Tetragonal BaY2FeO5 from first principles

The starting structure is that of BaPr2PdO5 (P4/mbm), with Pd replaced by Fe, and Pr replaced by Y.

VASP relaxed the atoms and the lattice in PBE+U, with PBE PAW potentials (O, Fe_pv, Y_sv, Ba_sv_GW), a 520 eV cutoff, Gaussian smearing of 0.05 eV, U = 5.3 eV on Fe d and 4×4×4 k-points along the computed cell's own vectors. r2SCAN was run once at that geometry, with no U, from the same starting spins. The spins are collinear and spin–orbit coupling is left out, so no moment has an orbital part. An atom's moment is the part within a sphere round it, so the atoms' moments needn't add up to the cell's. In a test, such moments on V to Ni lay typically 0.2 to 0.4 μB from measured ordered moments. In a test, a search of spin orders like the one below ended with antiparallel spins for three in four known antiferromagnets, and with parallel ones for seven in eight ferromagnets.

Computing times, on virtual CPUs of a shared Intel Xeon server
Method | k-points | Work | Runs | Total CPU time
PBE+U (VASP) | 4×4×4 | 1 cell of 18 atoms, relaxed | 4 | 78 min
r2SCAN (VASP) | 4×4×4 | 1 cell of 18 atoms, fixed geometry | 1 | 78 min
A total includes any relaxation, mostly from another method's geometry, and further runs for band edges, spin states, other properties or references, whose cells and meshes can differ.

The PBE+U formation energy is against the pure elements, each relaxed by the same method but with no U on Fe. It includes the fitted corrections of Wang et al. (2021) that the Materials Project uses: −0.687 eV for each O and −2.256 eV for each Fe. In a test on known compounds, such values lay typically 0.05 eV per atom from measured enthalpies, and over 0.18 in one case of ten. It doesn't show whether the crystal is stable against other compounds.

The crystal is tetragonal (P4/mbm). Its 18-atom cell in fractional coordinates:
a, b, c = 6.571, 6.571, 5.868 Å; α, β, γ = 90°, 90°, 90°
O 0.5 0.5 0.5
O 0 0 0.5
O 0.1425 0.6425 0.2519
O 0.8575 0.3575 0.2519
O 0.3575 0.1425 0.2519
O 0.6425 0.8575 0.2519
O 0.1425 0.6425 0.7481
O 0.6425 0.8575 0.7481
O 0.8575 0.3575 0.7481
O 0.3575 0.1425 0.7481
Fe 0 0.5 0
Fe 0.5 0 0
Y 0.6753 0.1753 0.5
Y 0.1753 0.3247 0.5
Y 0.8247 0.6753 0.5
Y 0.3247 0.8247 0.5
Ba 0.5 0.5 0
Ba 0 0 0

Spin moments in μB, in the same order of atoms:
PBE+U: 0.01 0.01 0.05 0.05 0.05 0.05 0.05 0.05 0.05 0.05 3.68 3.68 0.02 0.02 0.02 0.02 0.00 0.00
r2SCAN: 0.02 0.02 0.09 0.09 0.09 0.09 0.09 0.09 0.09 0.09 3.55 3.55 0.03 0.03 0.03 0.03 −0.01 −0.01

Property | Method and value
Net spin moment of the 18-atom cell | PBE+U gives 8.00 μB, r2SCAN gives 8.00 μB
Formation energy | PBE+U gives −3.176 eV/atom
Volume | PBE+U gives 14.08 Å³ per atom

In PBE+U the state given has parallel spins, and a gap at the computed k-points. Its spins started with sizes of 5 μB on Fe. The crystal was first relaxed from a start with parallel spins, and one other pattern of signs was then tried at that geometry. The first state is the one given. The other had antiparallel spins that cancel, and lay 1 meV per atom of Fe above it. So small a difference leaves the true order open. The relaxation kept the symmetry of the atoms and their starting spins. Any distortions of under 0.02 Å were then averaged out.